Relaxed structures: Hf3TiSe8

In Hf3TiSe8, one Se atom in 24 (site 3 of 4) was replaced by P, As or Br. All runs used one cell of 36 atoms, in which the atoms and the lattice relaxed.

Hf3TiSe8 (P-3m1), relaxed in r2SCAN+D3(BJ):
{"group": "P-3m1", "cell": {"a": 3.706, "c": 24.633}, "sites": [["Hf", "1a", 0, 0, 0], ["Hf", "2c", 0, 0, 0.2534], ["Se", "2d", "1/3", "2/3", 0.064], ["Se", "2d", "1/3", "2/3", 0.3174], ["Se", "2d", "1/3", "2/3", 0.5589], ["Se", "2d", "1/3", "2/3", 0.8106], ["Ti", "1b", 0, 0, 0.5]]}

Hf3TiSe8 (P-3m1), relaxed in rVV10:
{"group": "P-3m1", "cell": {"a": 3.749, "c": 24.62}, "sites": [["Hf", "1a", 0, 0, 0], ["Hf", "2c", 0, 0, 0.2532], ["Se", "2d", "1/3", "2/3", 0.1879], ["Se", "2d", "1/3", "2/3", 0.4399], ["Se", "2d", "1/3", "2/3", 0.6815], ["Se", "2d", "1/3", "2/3", 0.9347], ["Ti", "1b", 0, 0, 0.5]]}

Hf3TiSe8 (P-3m1), relaxed in HSE06+D3(BJ):
{"group": "P-3m1", "cell": {"a": 3.656, "c": 23.791}, "sites": [["Hf", "1a", 0, 0, 0], ["Hf", "2c", 0, 0, 0.2533], ["Se", "2d", "1/3", "2/3", 0.1865], ["Se", "2d", "1/3", "2/3", 0.4391], ["Se", "2d", "1/3", "2/3", 0.6798], ["Se", "2d", "1/3", "2/3", 0.9332], ["Ti", "1b", 0, 0, 0.5]]}

P substituting for Se (site 3 of 4) in Hf3TiSe8 (P-3m1), 1 in 24, relaxed in r2SCAN+D3(BJ):
{"group": "P31m", "cell": {"a": 6.425, "c": 24.245}, "sites": [["Hf", "3c", 0, 0.6665, 0.2564], ["Hf", "3c", 0, 0.6667, 0.0003], ["Hf", "3c", 0, 0.6667, 0.7441], ["P", "1a", 0, 0, 0.4445], ["Se", "1a", 0, 0, 0.1915], ["Se", "1a", 0, 0, 0.6792], ["Se", "1a", 0, 0, 0.9353], ["Se", "2b", "1/3", "2/3", 0.1915], ["Se", "2b", "1/3", "2/3", 0.4403], ["Se", "2b", "1/3", "2/3", 0.6792], ["Se", "2b", "1/3", "2/3", 0.9353], ["Se", "3c", 0, 0.3326, 0.3213], ["Se", "3c", 0, 0.3333, 0.0652], ["Se", "3c", 0, 0.3334, 0.809], ["Se", "3c", 0, 0.3357, 0.5581], ["Ti", "3c", 0, 0.6788, 0.4979]]}

P substituting for Se (site 3 of 4) in Hf3TiSe8 (P-3m1), 1 in 24, relaxed in rVV10:
{"group": "P31m", "cell": {"a": 6.499, "c": 24.34}, "sites": [["Hf", "3c", 0, 0.6665, 0.2556], ["Hf", "3c", 0, 0.6667, 0.0002], ["Hf", "3c", 0, 0.6667, 0.7448], ["P", "1a", 0, 0, 0.4439], ["Se", "1a", 0, 0, 0.1897], ["Se", "1a", 0, 0, 0.6788], ["Se", "1a", 0, 0, 0.9342], ["Se", "2b", "1/3", "2/3", 0.1897], ["Se", "2b", "1/3", "2/3", 0.4396], ["Se", "2b", "1/3", "2/3", 0.6789], ["Se", "2b", "1/3", "2/3", 0.9342], ["Se", "3c", 0, 0.3326, 0.3216], ["Se", "3c", 0, 0.3333, 0.0662], ["Se", "3c", 0, 0.3334, 0.8108], ["Se", "3c", 0, 0.3363, 0.5592], ["Ti", "3c", 0, 0.6807, 0.4978]]}

P substituting for Se (site 3 of 4) in Hf3TiSe8 (P-3m1), 1 in 24, relaxed in HSE06+D3(BJ):
{"group": "P31m", "cell": {"a": 6.313, "c": 23.691}, "sites": [["Hf", "3c", 0, 0.6664, 0.2554], ["Hf", "3c", 0, 0.6667, 0.0004], ["Hf", "3c", 0, 0.6668, 0.7453], ["P", "1a", 0, 0, 0.4419], ["Se", "1a", 0, 0, 0.1881], ["Se", "1a", 0, 0, 0.678], ["Se", "1a", 0, 0, 0.9331], ["Se", "2b", "1/3", "2/3", 0.1881], ["Se", "2b", "1/3", "2/3", 0.4378], ["Se", "2b", "1/3", "2/3", 0.678], ["Se", "2b", "1/3", "2/3", 0.9331], ["Se", "3c", 0, 0.332, 0.3228], ["Se", "3c", 0, "1/3", 0.0677], ["Se", "3c", 0, 0.3334, 0.8127], ["Se", "3c", 0, 0.3364, 0.5598], ["Ti", "3c", 0, 0.6779, 0.4976]]}

As substituting for Se (site 3 of 4) in Hf3TiSe8 (P-3m1), 1 in 24, relaxed in r2SCAN+D3(BJ):
{"group": "P31m", "cell": {"a": 6.428, "c": 24.297}, "sites": [["As", "1a", 0, 0, 0.4407], ["Hf", "3c", 0, 0.6666, 0.2558], ["Hf", "3c", 0, 0.6667, 0.0003], ["Hf", "3c", 0, 0.6667, 0.7446], ["Se", "1a", 0, 0, 0.1911], ["Se", "1a", 0, 0, 0.6799], ["Se", "1a", 0, 0, 0.9355], ["Se", "2b", "1/3", "2/3", 0.1912], ["Se", "2b", "1/3", "2/3", 0.4402], ["Se", "2b", "1/3", "2/3", 0.6798], ["Se", "2b", "1/3", "2/3", 0.9355], ["Se", "3c", 0, 0.3323, 0.3207], ["Se", "3c", 0, 0.3324, 0.5584], ["Se", "3c", 0, 0.3333, 0.065], ["Se", "3c", 0, 0.3334, 0.8093], ["Ti", "3c", 0, 0.6707, 0.4989]]}

As substituting for Se (site 3 of 4) in Hf3TiSe8 (P-3m1), 1 in 24, relaxed in rVV10:
{"group": "P31m", "cell": {"a": 6.503, "c": 24.391}, "sites": [["As", "1a", 0, 0, 0.4396], ["Hf", "3c", 0, 0.6666, 0.255], ["Hf", "3c", 0, 0.6667, 0.0002], ["Hf", "3c", 0, 0.6667, 0.7453], ["Se", "1a", 0, 0, 0.1892], ["Se", "1a", 0, 0, 0.6796], ["Se", "1a", 0, 0, 0.9344], ["Se", "2b", "1/3", "2/3", 0.1893], ["Se", "2b", "1/3", "2/3", 0.4395], ["Se", "2b", "1/3", "2/3", 0.6795], ["Se", "2b", "1/3", "2/3", 0.9344], ["Se", "3c", 0, 0.3322, 0.3209], ["Se", "3c", 0, 0.3328, 0.5596], ["Se", "3c", 0, 0.3334, 0.066], ["Se", "3c", 0, 0.3334, 0.8111], ["Ti", "3c", 0, 0.6712, 0.4991]]}

As substituting for Se (site 3 of 4) in Hf3TiSe8 (P-3m1), 1 in 24, relaxed in HSE06+D3(BJ):
{"group": "P31m", "cell": {"a": 6.323, "c": 23.739}, "sites": [["As", "1a", 0, 0, 0.4379], ["Hf", "3c", 0, 0.6665, 0.2548], ["Hf", "3c", 0, 0.6667, 0.0003], ["Hf", "3c", 0, 0.6667, 0.7458], ["Se", "1a", 0, 0, 0.1877], ["Se", "1a", 0, 0, 0.6787], ["Se", "1a", 0, 0, 0.9332], ["Se", "2b", "1/3", "2/3", 0.1877], ["Se", "2b", "1/3", "2/3", 0.4383], ["Se", "2b", "1/3", "2/3", 0.6787], ["Se", "2b", "1/3", "2/3", 0.9332], ["Se", "3c", 0, 0.3322, 0.3219], ["Se", "3c", 0, 0.3333, 0.0674], ["Se", "3c", 0, 0.3334, 0.8129], ["Se", "3c", 0, 0.3335, 0.5603], ["Ti", "3c", 0, 0.6723, 0.499]]}

Br substituting for Se (site 3 of 4) in Hf3TiSe8 (P-3m1), 1 in 24, relaxed in r2SCAN+D3(BJ) (doubtful):
{"group": "P31m", "cell": {"a": 6.433, "c": 24.686}, "sites": [["Br", "1a", 0, 0, 0.4405], ["Hf", "3c", 0, 0.6665, 0.7471], ["Hf", "3c", 0, "2/3", 0.9997], ["Hf", "3c", 0, 0.6667, 0.2522], ["Se", "1a", 0, 0, 0.1886], ["Se", "1a", 0, 0, 0.6835], ["Se", "1a", 0, 0, 0.9359], ["Se", "2b", "1/3", "2/3", 0.1885], ["Se", "2b", "1/3", "2/3", 0.4412], ["Se", "2b", "1/3", "2/3", 0.6833], ["Se", "2b", "1/3", "2/3", 0.9359], ["Se", "3c", 0, 0.3227, 0.5595], ["Se", "3c", 0, 0.3333, 0.8108], ["Se", "3c", 0, 0.3333, 0.0634], ["Se", "3c", 0, 0.3337, 0.316], ["Ti", "3c", 0, 0.6347, 0.5025]]}

Br substituting for Se (site 3 of 4) in Hf3TiSe8 (P-3m1), 1 in 24, relaxed in rVV10:
{"group": "P31m", "cell": {"a": 6.51, "c": 24.687}, "sites": [["Br", "1a", 0, 0, 0.4395], ["Hf", "3c", 0, 0.6665, 0.7474], ["Hf", "3c", 0, 0.6667, 0.9997], ["Hf", "3c", 0, 0.6667, 0.2521], ["Se", "1a", 0, 0, 0.1872], ["Se", "1a", 0, 0, 0.6825], ["Se", "1a", 0, 0, 0.9347], ["Se", "2b", "1/3", "2/3", 0.1872], ["Se", "2b", "1/3", "2/3", 0.4398], ["Se", "2b", "1/3", "2/3", 0.6823], ["Se", "2b", "1/3", "2/3", 0.9347], ["Se", "3c", 0, 0.3222, 0.5605], ["Se", "3c", 0, 0.3333, 0.8123], ["Se", "3c", 0, 0.3333, 0.0646], ["Se", "3c", 0, 0.3338, 0.3171], ["Ti", "3c", 0, 0.6326, 0.5024]]}
